Ni4MnC2P (I4/mcm)

The starting structure is that of MnFe4B2P (I4/mcm), with Fe replaced by Ni, and B replaced by C.

VASP relaxed the atoms and the lattice in PBE, with PBE PAW potentials (C, P, Mn_pv, Ni_pv), a 520 eV cutoff, Gaussian smearing of 0.1 eV and 7×7×7 k-points along the computed cell's own vectors. The spins are collinear and spin–orbit coupling is left out, so no moment has an orbital part. An atom's moment is the part within a sphere round it, so the atoms' moments needn't add up to the cell's. In a test, such moments on V to Ni lay typically 0.2 to 0.4 μB from measured ordered moments. In a test, a search of spin orders like the one below ended with antiparallel spins for three in four known antiferromagnets, and with parallel ones for seven in eight ferromagnets.

Computing times, on virtual CPUs of a shared server
Method | k-points | Work | Runs | Total CPU time
PBE (VASP) | 7×7×7 | 1 cell of 16 atoms, relaxed | 4 | 2.1 h
A total includes any relaxation, mostly from another method's geometry, and further runs for band edges, spin states, other properties or references, whose cells and meshes can differ.

A machine-learned potential finds that the relaxed structure, once disturbed, distorts and gains about 64 meV per atom or more. The atoms moved far, or the cell changed much in shape, as it relaxed. So its bonds may not be those of the starting structure. The PBE formation energy is against the pure elements, each relaxed by the same method, and has no fitted corrections. In a test on known compounds, such values lay typically 0.05 eV per atom from measured enthalpies, and over 0.18 in one case of ten.

Net spin moment of the 16-atom cell: PBE gives 5.57 μB
Formation energy: PBE gives 0.112 eV/atom
Volume: PBE gives 9.64 Å³ per atom

In PBE the state given has parallel spins, and no gap or one of under 0.1 eV. Its spins started with sizes of 4 μB on Mn and 1.5 μB on Ni. The crystal was first relaxed from a start with parallel spins, and one other pattern of signs was then tried at that geometry. The first state is the one given. The other had antiparallel spins that cancel, and lay 23 meV per atom of Mn above it. An order that wasn't tried may lie lower. The relaxation kept the symmetry of the atoms and their starting spins. Any distortions of under 0.02 Å were then averaged out.

As the formation energy is positive, the crystal is unstable against its elements in this method.

The crystal is tetragonal (I4/mcm). Its 16-atom cell in extended XYZ format, in Å:
16
Lattice="-2.5537 2.5537 5.9154 2.5537 -2.5537 5.9154 2.5537 2.5537 -5.9154" pbc="T T T"
C -0.508 2.046 5.915
C 3.062 0.508 0
C 0.508 2.046 0
C 2.046 0.508 5.915
P 0 0 2.958
P 0 0 8.873
Mn 0 0 5.915
Mn 0 0 0
Ni 0.91 3.464 -1.758
Ni 1.643 -0.91 4.158
Ni 1.643 0.91 -1.758
Ni 0.91 1.643 4.158
Ni 1.643 -0.91 7.673
Ni 0.91 3.464 1.758
Ni 0.91 1.643 7.673
Ni 1.643 0.91 1.758

Spin moments in μB, in the same order of atoms:
PBE: −0.04 −0.04 −0.04 −0.04 0.00 0.00 2.50 2.50 0.08 0.08 0.08 0.08 0.08 0.08 0.08 0.08